Relaxed structures: WAg

In WAg, every Ag atom was replaced by Ru, Rh or Ir. Each began in the structure of WAg, and the atoms and the lattice relaxed within its symmetry.

WAg (P4/nmm), relaxed in PBEsol (our DFT code):
{"group": "P4/nmm", "origin": 2, "cell": {"a": 4.197, "c": 7.465}, "sites": [["Ag", "2b", 0.25, 0.75, 0.5], ["Ag", "2c", 0.25, 0.25, 0.7421], ["W", "2a", 0.25, 0.75, 0], ["W", "2c", 0.25, 0.25, 0.2144]]}

WAg (P4/nmm), relaxed in LDA (VASP):
{"group": "P4/nmm", "origin": 2, "cell": {"a": 4.164, "c": 7.386}, "sites": [["Ag", "2b", 0.25, 0.75, 0.5], ["Ag", "2c", 0.25, 0.25, 0.741], ["W", "2a", 0.25, 0.75, 0], ["W", "2c", 0.25, 0.25, 0.2147]]}

WAg (P4/nmm), relaxed in r2SCAN (our DFT code):
{"group": "P4/nmm", "origin": 2, "cell": {"a": 4.238, "c": 7.5}, "sites": [["Ag", "2b", 0.25, 0.75, 0.5], ["Ag", "2c", 0.25, 0.25, 0.741], ["W", "2a", 0.25, 0.75, 0], ["W", "2c", 0.25, 0.25, 0.2111]]}

WAg (P4/nmm), relaxed in MS1 (VASP):
{"group": "P4/nmm", "origin": 2, "cell": {"a": 4.2, "c": 7.497}, "sites": [["Ag", "2b", 0.25, 0.75, 0.5], ["Ag", "2c", 0.25, 0.25, 0.7433], ["W", "2a", 0.25, 0.75, 0], ["W", "2c", 0.25, 0.25, 0.2134]]}

WAg (P4/nmm), relaxed in HSE06 (our DFT code):
{"group": "P4/nmm", "origin": 2, "cell": {"a": 4.229, "c": 7.556}, "sites": [["Ag", "2b", 0.25, 0.75, 0.5], ["Ag", "2c", 0.25, 0.25, 0.7424], ["W", "2a", 0.25, 0.75, 0], ["W", "2c", 0.25, 0.25, 0.2097]]}

WRu (P4/nmm), unstable to distortion according to a learned potential, relaxed in PBEsol (our DFT code):
{"group": "P4/nmm", "origin": 2, "cell": {"a": 3.815, "c": 8.045}, "sites": [["Ru", "2b", 0.25, 0.75, 0.5], ["Ru", "2c", 0.25, 0.25, 0.7423], ["W", "2a", 0.25, 0.75, 0], ["W", "2c", 0.25, 0.25, 0.2719]]}

WRu (P4/nmm), unstable to distortion according to a learned potential, relaxed in LDA (VASP):
{"group": "P4/nmm", "origin": 2, "cell": {"a": 3.79, "c": 8.005}, "sites": [["Ru", "2b", 0.25, 0.75, 0.5], ["Ru", "2c", 0.25, 0.25, 0.7424], ["W", "2a", 0.25, 0.75, 0], ["W", "2c", 0.25, 0.25, 0.2721]]}

WRu (P4/nmm), unstable to distortion according to a learned potential, relaxed in r2SCAN (our DFT code):
{"group": "P4/nmm", "origin": 2, "cell": {"a": 3.822, "c": 8.126}, "sites": [["Ru", "2b", 0.25, 0.75, 0.5], ["Ru", "2c", 0.25, 0.25, 0.7409], ["W", "2a", 0.25, 0.75, 0], ["W", "2c", 0.25, 0.25, 0.2732]]}

WRu (P4/nmm), unstable to distortion according to a learned potential, relaxed in MS1 (VASP):
{"group": "P4/nmm", "origin": 2, "cell": {"a": 3.818, "c": 8.068}, "sites": [["Ru", "2b", 0.25, 0.75, 0.5], ["Ru", "2c", 0.25, 0.25, 0.7406], ["W", "2a", 0.25, 0.75, 0], ["W", "2c", 0.25, 0.25, 0.2716]]}

WRu (P4/nmm), unstable to distortion according to a learned potential, relaxed in HSE06 (our DFT code):
{"group": "P4/nmm", "origin": 2, "cell": {"a": 3.8, "c": 8.132}, "sites": [["Ru", "2b", 0.25, 0.75, 0.5], ["Ru", "2c", 0.25, 0.25, 0.7398], ["W", "2a", 0.25, 0.75, 0], ["W", "2c", 0.25, 0.25, 0.2772]]}

WRh (P4/nmm), relaxed in LDA (VASP):
{"group": "P4/nmm", "origin": 2, "cell": {"a": 3.806, "c": 7.914}, "sites": [["Rh", "2b", 0.25, 0.75, 0.5], ["Rh", "2c", 0.25, 0.25, 0.7509], ["W", "2a", 0.25, 0.75, 0], ["W", "2c", 0.25, 0.25, 0.2731]]}

WRh (P4/nmm), relaxed in r2SCAN (our DFT code):
{"group": "P4/nmm", "origin": 2, "cell": {"a": 3.839, "c": 8.036}, "sites": [["Rh", "2b", 0.25, 0.75, 0.5], ["Rh", "2c", 0.25, 0.25, 0.752], ["W", "2a", 0.25, 0.75, 0], ["W", "2c", 0.25, 0.25, 0.2743]]}

WRh (P4/nmm), relaxed in MS1 (VASP):
{"group": "P4/nmm", "origin": 2, "cell": {"a": 3.835, "c": 7.98}, "sites": [["Rh", "2b", 0.25, 0.75, 0.5], ["Rh", "2c", 0.25, 0.25, 0.7509], ["W", "2a", 0.25, 0.75, 0], ["W", "2c", 0.25, 0.25, 0.2726]]}

WRh (P4/nmm), relaxed in HSE06 (our DFT code):
{"group": "P4/nmm", "origin": 2, "cell": {"a": 3.796, "c": 8.155}, "sites": [["Rh", "2b", 0.25, 0.75, 0.5], ["Rh", "2c", 0.25, 0.25, 0.7557], ["W", "2a", 0.25, 0.75, 0], ["W", "2c", 0.25, 0.25, 0.2805]]}

WIr (P4/nmm), relaxed in PBEsol (our DFT code):
{"group": "P4/nmm", "origin": 2, "cell": {"a": 3.856, "c": 8.012}, "sites": [["Ir", "2b", 0.25, 0.75, 0.5], ["Ir", "2c", 0.25, 0.25, 0.7519], ["W", "2a", 0.25, 0.75, 0], ["W", "2c", 0.25, 0.25, 0.2704]]}

WIr (P4/nmm), relaxed in LDA (VASP):
{"group": "P4/nmm", "origin": 2, "cell": {"a": 3.84, "c": 7.981}, "sites": [["Ir", "2b", 0.25, 0.75, 0.5], ["Ir", "2c", 0.25, 0.25, 0.7524], ["W", "2a", 0.25, 0.75, 0], ["W", "2c", 0.25, 0.25, 0.2701]]}

WIr (P4/nmm), relaxed in r2SCAN (our DFT code):
{"group": "P4/nmm", "origin": 2, "cell": {"a": 3.863, "c": 8.082}, "sites": [["Ir", "2b", 0.25, 0.75, 0.5], ["Ir", "2c", 0.25, 0.25, 0.7528], ["W", "2a", 0.25, 0.75, 0], ["W", "2c", 0.25, 0.25, 0.2726]]}

WIr (P4/nmm), relaxed in MS1 (VASP):
{"group": "P4/nmm", "origin": 2, "cell": {"a": 3.848, "c": 7.992}, "sites": [["Ir", "2b", 0.25, 0.75, 0.5], ["Ir", "2c", 0.25, 0.25, 0.7502], ["W", "2a", 0.25, 0.75, 0], ["W", "2c", 0.25, 0.25, 0.2701]]}

WIr (P4/nmm), relaxed in HSE06 (our DFT code):
{"group": "P4/nmm", "origin": 2, "cell": {"a": 3.839, "c": 8.107}, "sites": [["Ir", "2b", 0.25, 0.75, 0.5], ["Ir", "2c", 0.25, 0.25, 0.7534], ["W", "2a", 0.25, 0.75, 0], ["W", "2c", 0.25, 0.25, 0.2751]]}

WRh (P4/nmm), held on the lattice of WAg, relaxed in PBEsol (our DFT code):
{"group": "P4/nmm", "origin": 2, "cell": {"a": 4.197, "c": 7.466}, "sites": [["Rh", "2b", 0.25, 0.75, 0.5], ["Rh", "2c", 0.25, 0.25, 0.7529], ["W", "2a", 0.25, 0.75, 0], ["W", "2c", 0.25, 0.25, 0.2668]]}

WRh (P4/nmm), held on the lattice of WAg, relaxed in LDA (VASP):
{"group": "P4/nmm", "origin": 2, "cell": {"a": 4.164, "c": 7.386}, "sites": [["Rh", "2b", 0.25, 0.75, 0.5], ["Rh", "2c", 0.25, 0.25, 0.7524], ["W", "2a", 0.25, 0.75, 0], ["W", "2c", 0.25, 0.25, 0.2667]]}

WRh (P4/nmm), held on the lattice of WAg, relaxed in r2SCAN (our DFT code):
{"group": "P4/nmm", "origin": 2, "cell": {"a": 4.239, "c": 7.494}, "sites": [["Rh", "2b", 0.25, 0.75, 0.5], ["Rh", "2c", 0.25, 0.25, 0.7536], ["W", "2a", 0.25, 0.75, 0], ["W", "2c", 0.25, 0.25, 0.2651]]}

WRh (P4/nmm), held on the lattice of WAg, relaxed in MS1 (VASP):
{"group": "P4/nmm", "origin": 2, "cell": {"a": 4.201, "c": 7.495}, "sites": [["Rh", "2b", 0.25, 0.75, 0.5], ["Rh", "2c", 0.25, 0.25, 0.7529], ["W", "2a", 0.25, 0.75, 0], ["W", "2c", 0.25, 0.25, 0.2663]]}

WRh (P4/nmm), held on the lattice of WAg, relaxed in HSE06 (our DFT code):
{"group": "P4/nmm", "origin": 2, "cell": {"a": 4.229, "c": 7.557}, "sites": [["Rh", "2b", 0.25, 0.75, 0.5], ["Rh", "2c", 0.25, 0.25, 0.752], ["W", "2a", 0.25, 0.75, 0], ["W", "2c", 0.25, 0.25, 0.2658]]}
